LiCu2PSe4 (I-42m)

This crystal was derived from AgCu2PSe4 (I-42m) by replacing Ag by Li.

How was it computed?
r2SCAN: meta-GGA DFT (our DFT code), gave the structure
HSE06: hybrid DFT (our DFT code), relaxed for itself
PBEsol: plane-wave DFT (our DFT code), relaxed for itself

Computing times, on virtual CPUs of a shared AMD EPYC server
Method | k-points | One run
r2SCAN (our DFT code) | 6×6×6 | 60 s on 1 CPU
PBEsol (our DFT code) | 6×6×6 | 60 s on 1 CPU
r2SCAN+D4+SOC (our DFT code) | 6×6×6 | 68 s on 2 CPUs
HLE17 (VASP) | 6×6×6 | not given
r2SCANh (our DFT code) | 3×3×3 | 68 s on 1 CPU
HSE06 (our DFT code) | 3×3×3 | 53 s on 1 CPU
One run is the wall time to compute the 8-atom cell from scratch, at fixed geometry with those k-points, plus any analysis of its bands, orbitals and charges, which differs between methods. Semilocal runs correct the energies, forces and stresses of r2SCANh (our DFT code) and HSE06 (our DFT code) for a coarse k-mesh, and a single run's time leaves them out.

The formation energy's elemental references include orthorhombic P. The HSE06 k-mesh is coarse, which can put its gap about 0.1 eV off.

Where are the atoms?
The crystal is tetragonal (I-42m). Its primitive cell in extended XYZ format, in Å:
8
Lattice="-2.8678 2.8678 5.1631 2.8678 -2.8678 5.1631 2.8678 2.8678 -5.1631" pbc="T T T"
P 0 0 5.163
Cu 2.868 0 2.582
Cu 0 2.868 2.582
Se 1.293 -1.293 3.847
Se 1.575 1.575 1.316
Se -1.293 1.293 3.847
Se 1.293 1.293 6.479
Li 0 0 0

Li has 4 Se at 2.59 Å; Cu has 4 Se at 2.40 Å; P has 4 Se at 2.25 Å.

What does the calculation predict?
Property | r2SCAN | HSE06 | PBEsol
Band gap (eV) | 1.13 | 2.06 | 0.80
Formation energy (eV/atom) | −0.443 | −0.484 | −0.350
Volume per atom (Å³) | 21.23 | 21.55 | 20.78
Bulk modulus (GPa) | n/a | n/a | 56
Harmonic-mean electron mass (m_e) | n/a | n/a | 0.150

In r2SCAN the gap is nearly direct; the valence edge is mainly Se p and Cu d; the conduction edge is mainly Se p and P s. r2SCAN+D4+SOC in our DFT code disagrees on the harmonic-mean electron mass, giving 0.847 m_e.

What is known of its stability?
At 0 K, r2SCAN finds no imaginary vibration at the zone centre.